Relaxed structures: B2NP

Biaxial strain was applied to B2NP in the (0001) plane. Positive strain is tensile. Indices refer to the conventional cell of the ordered crystal (R3m). The atoms and the rest of the lattice relaxed, so that the only stress is the imposed one.

B2NP (R3m), +3% biaxial strain in the (0001) plane, relaxed in PBE (VASP):
{"group": "R3m", "cell": {"a": 3.002, "c": 14.372}, "sites": [["B", "3a", 0, 0, 0.5099], ["B", "3a", 0, 0, 0.9883], ["N", "3a", 0, 0, 0.878], ["P", "3a", 0, 0, 0.3738]]}

B2NP (R3m), +3% biaxial strain in the (0001) plane, relaxed in LDA (GPAW):
{"group": "R3m", "cell": {"a": 2.957, "c": 14.218}, "sites": [["B", "3a", 0, 0, 0.5104], ["B", "3a", 0, 0, 0.9877], ["N", "3a", 0, 0, 0.8778], ["P", "3a", 0, 0, 0.374]]}

B2NP (R3m), +3% biaxial strain in the (0001) plane, other dimensions held, relaxed in PBE (VASP):
{"group": "R3m", "cell": {"a": 3.002, "c": 14.469}, "sites": [["B", "3a", 0, 0, 0.5099], ["B", "3a", 0, 0, 0.9881], ["N", "3a", 0, 0, 0.8782], ["P", "3a", 0, 0, 0.3738]]}
